Relaxed structures: CuCrAsBr

Films of CuCrAsBr with (11-20) faces were cut to different thicknesses. Each has the bulk's composition, and bare surfaces. Indices refer to the conventional cell of the ordered crystal (R3m). The in-plane lattice was held at the bulk's, and all atoms relaxed.

The (11-20) surface of CuCrAsBr (R3m), 3.7 Å film, spin-polarized, relaxed in PBE (GPAW):
8
Lattice="7.2799 0.0083 0 -1.8966 6.1377 0 0 0 14.8548" pbc="T T F"
As 4.212 3.94 6.207
Br 1.123 1.55 6.507
Cu 3.489 1.924 7.265
Cr 6.007 2.772 7.409
Cr 5.059 5.841 7.446
Cu 2.541 4.992 7.59
Br 0.175 4.619 8.348
As 5.161 0.871 8.648

The (11-20) surface of CuCrAsBr (R3m), 5.6 Å film, spin-polarized, relaxed in PBE (GPAW):
12
Lattice="7.2799 0.0083 0 -1.8966 6.1377 0 0 0 16.7096" pbc="T T F"
Br 0.975 1.65 6.188
Cr 6.233 3.15 6.782
As 4.299 4.65 7.035
Cu 2.447 3.316 7.052
Cr 7.158 0.328 8.355
Cu 2.897 1.181 8.355
As 5.156 1.624 8.355
Br 0.427 4.963 8.355
Cu 2.447 3.316 9.658
As 4.299 4.65 9.674
Cr 6.233 3.15 9.927
Br 0.975 1.65 10.521

The (11-20) surface of CuCrAsBr (R3m), 7.4 Å film, spin-polarized, relaxed in PBE (GPAW):
16
Lattice="7.2799 0.0083 0 -1.8966 6.1377 0 0 0 18.5644" pbc="T T F"
As 4.513 4.567 6.078
Br 0.704 1.543 6.674
Cr 6.17 3.338 7.287
Br 0.758 4.829 7.881
Cu 3.517 3.526 7.983
Cr 4.665 5.94 8.004
Cu 2.551 1.19 8.297
As 4.889 1.576 8.457
As 3.94 4.645 10.107
Cu 1.602 4.258 10.268
Cu 4.465 0.457 10.582
Cr 5.614 2.872 10.56
Br 1.706 1.761 10.683
Cr 7.119 0.27 11.278
Br -0.244 4.612 11.89
As 5.461 1.498 12.487
